TiCu5Ta2 (P4/mmm)

TiCu5Ta2 was derived from TiCu5Al2 (P4/mmm) by replacing Al by Ta.

r2SCAN: meta-GGA DFT (VASP), gave the structure
HSE06: hybrid DFT (VASP), at the r2SCAN geometry
PBEsol: plane-wave DFT (GPAW), relaxed for itself
PBEsol+SOC: plane-wave DFT (VASP), at the r2SCAN geometry

Computing times, on virtual CPUs of a shared Intel Xeon server
Method | k-points | One run
r2SCAN (VASP) | 8×8×6 | not given
r2SCAN (GPAW) | 8×8×6 | 2.6 min on 8 CPUs
PBEsol (GPAW) | 8×8×6 | 89 s on 6 CPUs
PBEsol+SOC (VASP) | 8×8×6 | not given
revTPSS (VASP) | 8×8×6 | not given
SCAN+rVV10 (VASP) | 8×8×6 | not given
HSE06 (VASP) | 8×8×6 | not given
N12-SX (VASP) | 8×8×6 | not given
One run is the wall time to compute the 8-atom cell from scratch, at fixed geometry with those k-points, plus any analysis of its bands, orbitals and charges, which differs between methods. HSE06 (VASP) takes its exact exchange from every second k-point along each axis. N12-SX (VASP) takes its exact exchange from every second k-point along each axis.

The cell's proportions changed by 25% as it relaxed. A machine-learned potential finds that this structure, once disturbed, distorts and gains at least 13 meV per atom. HSE06 tends to make a metal's bands too wide and its moments too large, so a GGA is often nearer to measurement. The density of states is a broadened average over interpolated bands, and can be 20% or more from the value at the Fermi level itself.

The crystal is tetragonal (P4/mmm). Its primitive cell in fractional coordinates:
a, b, c = 4.096, 4.096, 6.606 Å; α, β, γ = 90°, 90°, 90°
Ta 0 0 0.5
Ta 0.5 0.5 0
Ti 0 0 0
Cu 0.5 0.5 0.5
Cu 0 0.5 0.2655
Cu 0 0.5 0.7345
Cu 0.5 0 0.2655
Cu 0.5 0 0.7345

In r2SCAN it is unstable against its elements.

Property | Method and value
Formation energy (eV/atom) | r2SCAN gives 0.143, PBEsol gives 0.123
Volume per atom (Å³) | r2SCAN gives 13.86, PBEsol gives 13.65
Density of states at E_F (states/eV per atom) | r2SCAN gives 0.88, HSE06 gives 0.53, PBEsol gives 0.98, PBEsol+SOC gives 0.96

It has no band gap in r2SCAN, and the states at the Fermi level are mainly Ta d, Ti d and Cu d. It has none in HSE06 or N12-SX either. The machine-learned potential SevenNet-0 has no result, as it relaxes the parent to another structure. The force field EAM has no result, as it relaxes the crystal to another structure.